Computed properties of LaScIn6 (P4/mmm)

The starting structure is that of LaIn3 (Pm-3m), with half of the La replaced by Sc in one ordered arrangement.

VASP relaxed the cell in PBEsol, with PBE PAW potentials (Sc_sv, In_d, La), a 450 eV cutoff, Gaussian smearing of 0.1 eV. A copy was also relaxed with the machine-learned potential SevenNet-l3i5.

Computing times, on virtual CPUs of a shared server
Method | k-points | One run
PBEsol (VASP) | 8×8×4 | 2.7 min on 6 CPUs
SevenNet-l3i5 | n/a | under 1 s on 1 CPU
One run is the wall time to compute the 8-atom cell from scratch, at fixed geometry with those k-points, plus any analysis of its bands, orbitals and charges, which differs between methods.

The density of states is a broadened average over interpolated bands, and can be 20% or more from the value at the Fermi level itself.

data_LaScIn6
_symmetry_space_group_name_H-M 'P4/mmm'
_symmetry_Int_Tables_number 123
_cell_length_a 4.6
_cell_length_b 4.6
_cell_length_c 9.113
_cell_angle_alpha 90
_cell_angle_beta 90
_cell_angle_gamma 90
loop_
_atom_site_label
_atom_site_fract_x
_atom_site_fract_y
_atom_site_fract_z
Sc1 0 0 0.5
In1 0 0.5 0.2637
In2 0.5 0.5 0
In3 0.5 0.5 0.5
La1 0 0 0

Method | Formation energy (eV/atom) | Volume per atom (Å³) | Bulk modulus (GPa) | Density of states at E_F (states/eV per atom)
PBEsol | −0.447 | 24.10 | n/a | 0.47
SevenNet-l3i5 | −0.419 | 25.30 | 52 | n/a

It has no band gap in PBEsol, and the states at the Fermi level are mainly In p and Sc d. With 11×11×5 k-points in place of 8×8×4, PBEsol gives a density of states at E_F of 0.52 states/eV per atom.

At 0 K, SevenNet-l3i5 finds no imaginary vibration in a supercell of 32 atoms.